Rb2LaOsO6 (Fm-3m)

The starting structure is a calculated one from the Alexandria database (agm004934925).

Method
Structure relaxed by r2SCAN in our DFT code. Also run on that structure: the hybrid HSE06 (our DFT code). Relaxed separately: PBEsol (our DFT code) and the machine-learned potential MACE-MPA-0.

Computing times, on virtual CPUs of a shared AMD EPYC server
Method | k-points | One run
r2SCAN (our DFT code) | 7×7×7 | 28 s on 1 CPU
r2SCAN (VASP) | 7×7×7 | not given
PBEsol (our DFT code) | 7×7×7 | 19 s on 1 CPU
r2SCAN (our DFT code, second run) | 7×7×7 | 17 s on 1 CPU
SCAN+rVV10 (VASP) | 7×7×7 | not given
HSE06 (our DFT code) | 7×7×7 | 35 s on 8 CPUs
HSE12s (our DFT code) | 7×7×7 | 42 s on 8 CPUs
MACE-MPA-0 | n/a | under 1 s on 1 CPU
One run is the wall time to compute the 10-atom cell from scratch, at fixed geometry with those k-points, plus any analysis of its bands, orbitals and charges, which differs between methods.

HSE06 tends to make a metal's bands too wide and its moments too large, so a GGA is often nearer to measurement. The density of states is a broadened average over interpolated bands, and can be 20% or more from the value at the Fermi level itself.

Structure
data_Rb2LaOsO6
_symmetry_space_group_name_H-M 'Fm-3m'
_symmetry_Int_Tables_number 225
_cell_length_a 8.568
_cell_length_b 8.568
_cell_length_c 8.568
_cell_angle_alpha 90
_cell_angle_beta 90
_cell_angle_gamma 90
loop_
_atom_site_label
_atom_site_fract_x
_atom_site_fract_y
_atom_site_fract_z
O1 0 0 0.2803
Rb1 0.25 0.25 0.25
La1 0 0 0
Os1 0 0 0.5

Properties
Property | r2SCAN | HSE06 | PBEsol | MACE-MPA-0
Formation energy (eV/atom) | −2.062 | n/a | −1.959 | −2.051
Volume per atom (Å³) | 15.72 | n/a | 15.48 | 16.10
Bulk modulus (GPa) | n/a | n/a | 117 | 102
Density of states at E_F (states/eV per atom) | 0.45 | 0.38 | 0.42 | n/a
Shear modulus (GPa) | n/a | n/a | 54 | 46
Debye temperature from elasticity (K) | n/a | n/a | 389 | 362
Highest phonon at Γ (cm⁻¹) | n/a | n/a | 821 | 760

It has no band gap in r2SCAN, and the states at the Fermi level are mainly Os d and O p. It has none in HSE06 or HSE12s either.

Stability
At 0 K, PBEsol finds no imaginary vibration at the zone centre.